Relaxed structures: In2AlNAs2

Films of In2AlNAs2 with (11-20) faces were cut to different thicknesses. Each has the bulk's composition, and bare surfaces. Indices refer to the conventional cell of the ordered crystal (P3m1). The in-plane lattice was held at the bulk's, and all atoms relaxed.

In2AlNAs2 (P3m1), relaxed in r2SCAN+D3(BJ)-ATM:
{"group": "P3m1", "cell": {"a": 3.93, "c": 9.77}, "sites": [["Al", "1b", "1/3", "2/3", 0.5853], ["As", "1b", "1/3", "2/3", 0.3365], ["As", "1c", "2/3", "1/3", 0.6706], ["In", "1a", 0, 0, 0.2186], ["In", "1c", "2/3", "1/3", 0.9409], ["N", "1a", 0, 0, 0.998]]}

The (11-20) surface of In2AlNAs2 (P3m1), 3.9 Å film, relaxed in r2SCAN:
12
Lattice="9.7951 0 0 0 6.8342 0 0 0 14.9628" pbc="T T F"
As 6.35 1.438 5.95
As 3.232 5.772 6.209
Al 4.251 0.976 7.093
N 9.59 3.61 7.115
In 0.868 5.372 7.244
In 7.543 3.336 7.285
In 0.868 1.954 7.719
In 7.543 6.754 7.678
N 9.59 0.193 7.848
Al 4.251 4.393 7.87
As 3.232 2.355 8.753
As 6.35 4.855 9.013

The (11-20) surface of In2AlNAs2 (P3m1), 3.9 Å film, relaxed in PBEsol:
12
Lattice="9.8146 0 0 0 6.7997 0 0 0 14.9628" pbc="T T F"
As 6.352 1.446 5.955
As 3.225 5.758 6.179
Al 4.264 0.965 7.134
N 9.613 3.576 7.101
In 0.877 5.331 7.247
In 7.566 3.323 7.304
In 0.877 1.931 7.715
In 7.566 6.723 7.659
Al 4.264 4.365 7.829
N 9.613 0.176 7.862
As 3.225 2.358 8.784
As 6.352 4.846 9.008

The (11-20) surface of In2AlNAs2 (P3m1), 3.9 Å film, relaxed in r2SCAN+D3(BJ)-ATM:
12
Lattice="9.7704 0 0 0 6.8065 0 0 0 14.9628" pbc="T T F"
As 6.331 1.434 5.942
As 3.228 5.741 6.2
Al 4.24 0.969 7.091
N 9.565 3.595 7.102
In 0.868 5.353 7.238
In 7.52 3.327 7.282
In 0.868 1.95 7.725
In 7.52 6.73 7.68
N 9.565 0.192 7.861
Al 4.24 4.372 7.872
As 3.228 2.337 8.763
As 6.331 4.837 9.021

The (11-20) surface of In2AlNAs2 (P3m1), 5.9 Å film, relaxed in r2SCAN:
18
Lattice="9.7951 0 0 0 6.8342 0 0 0 16.9257" pbc="T T F"
As 6.612 1.006 6.018
As 3.219 5.669 6.212
In 7.637 3.29 6.659
Al 4.289 0.937 6.78
N 9.686 3.607 6.802
In 0.695 5.544 6.925
N 9.691 0.146 8.463
In 7.49 0.21 8.463
In 0.56 2.318 8.463
As 3.249 2.392 8.463
As 6.342 4.703 8.463
Al 3.891 4.798 8.463
In 0.695 5.544 10.001
Al 4.289 0.937 10.145
N 9.686 3.607 10.123
In 7.637 3.29 10.267
As 3.219 5.669 10.714
As 6.612 1.006 10.908

The (11-20) surface of In2AlNAs2 (P3m1), 5.9 Å film, relaxed in PBEsol:
18
Lattice="9.8146 0 0 0 6.7997 0 0 0 16.9257" pbc="T T F"
As 6.637 0.984 6.025
As 3.219 5.634 6.196
In 7.651 3.27 6.682
Al 4.309 0.925 6.807
N 9.705 3.581 6.791
In 0.7 5.514 6.935
In 7.515 0.22 8.463
N 9.715 0.151 8.463
In 0.558 2.31 8.463
As 3.246 2.398 8.463
As 6.339 4.692 8.463
Al 3.876 4.81 8.463
In 0.7 5.514 9.991
Al 4.309 0.925 10.118
N 9.705 3.581 10.135
In 7.651 3.27 10.244
As 3.219 5.634 10.729
As 6.637 0.984 10.9

The (11-20) surface of In2AlNAs2 (P3m1), 5.9 Å film, relaxed in r2SCAN+D3(BJ)-ATM:
18
Lattice="9.7704 0 0 0 6.8065 0 0 0 16.9257" pbc="T T F"
As 6.599 0.996 6.017
As 3.212 5.641 6.21
In 7.616 3.279 6.658
Al 4.28 0.933 6.78
N 9.663 3.592 6.8
In 0.693 5.528 6.924
N 9.666 0.148 8.463
In 7.469 0.212 8.463
In 0.56 2.31 8.463
As 3.242 2.38 8.463
As 6.323 4.682 8.463
Al 3.877 4.78 8.463
In 0.693 5.528 10.001
Al 4.28 0.933 10.146
N 9.663 3.592 10.125
In 7.616 3.279 10.268
As 3.212 5.641 10.716
As 6.599 0.996 10.909

The (11-20) surface of In2AlNAs2 (P3m1), 7.9 Å film, relaxed in r2SCAN:
24
Lattice="9.7951 0 0 0 6.8342 0 0 0 18.8885" pbc="T T F"
As 6.582 1.037 5.891
As 3.243 5.648 6.191
In 7.64 3.246 6.716
Al 4.309 0.896 6.835
N 9.674 3.617 6.966
In 0.796 5.507 7.129
In 7.54 0.146 8.235
Al 3.993 4.686 8.33
N 9.71 0.104 8.509
In 0.537 2.278 8.478
As 3.218 2.346 8.46
As 6.427 4.659 8.491
As 6.427 1.242 10.397
N 9.71 3.521 10.379
In 0.537 5.696 10.411
As 3.218 5.763 10.428
Al 3.993 1.269 10.559
In 7.54 3.563 10.653
In 0.796 2.09 11.76
N 9.674 0.199 11.922
Al 4.309 4.313 12.054
In 7.64 6.663 12.172
As 3.243 2.231 12.698
As 6.582 4.454 12.998

The (11-20) surface of In2AlNAs2 (P3m1), 7.9 Å film, relaxed in PBEsol:
24
Lattice="9.8146 0 0 0 6.7997 0 0 0 18.8885" pbc="T T F"
As 6.601 1.025 5.894
As 3.248 5.617 6.175
In 7.652 3.225 6.753
Al 4.334 0.883 6.877
N 9.693 3.591 6.964
In 0.812 5.472 7.147
In 7.564 0.143 8.226
Al 3.992 4.683 8.327
N 9.729 0.104 8.511
In 0.531 2.267 8.488
As 3.208 2.349 8.47
As 6.431 4.638 8.516
As 6.431 1.239 10.372
N 9.729 3.504 10.377
In 0.531 5.667 10.401
As 3.208 5.748 10.419
Al 3.992 1.284 10.562
In 7.564 3.543 10.662
In 0.812 2.073 11.741
N 9.693 0.192 11.925
Al 4.334 4.283 12.011
In 7.652 6.625 12.135
As 3.248 2.217 12.714
As 6.601 4.425 12.995

The (11-20) surface of In2AlNAs2 (P3m1), 7.9 Å film, relaxed in r2SCAN+D3(BJ)-ATM:
24
Lattice="9.7704 0 0 0 6.8065 0 0 0 18.8885" pbc="T T F"
As 6.566 1.028 5.891
As 3.237 5.621 6.19
In 7.618 3.235 6.718
Al 4.3 0.892 6.839
N 9.65 3.602 6.965
In 0.797 5.489 7.13
In 7.52 0.147 8.236
Al 3.981 4.668 8.331
N 9.686 0.105 8.513
In 0.535 2.271 8.481
As 3.208 2.336 8.463
As 6.408 4.639 8.496
As 6.408 1.236 10.393
N 9.686 3.508 10.375
In 0.535 5.674 10.407
As 3.208 5.739 10.425
Al 3.981 1.265 10.558
In 7.52 3.55 10.652
In 0.797 2.085 11.759
N 9.65 0.198 11.924
Al 4.3 4.295 12.049
In 7.618 6.638 12.17
As 3.237 2.218 12.699
As 6.566 4.431 12.997
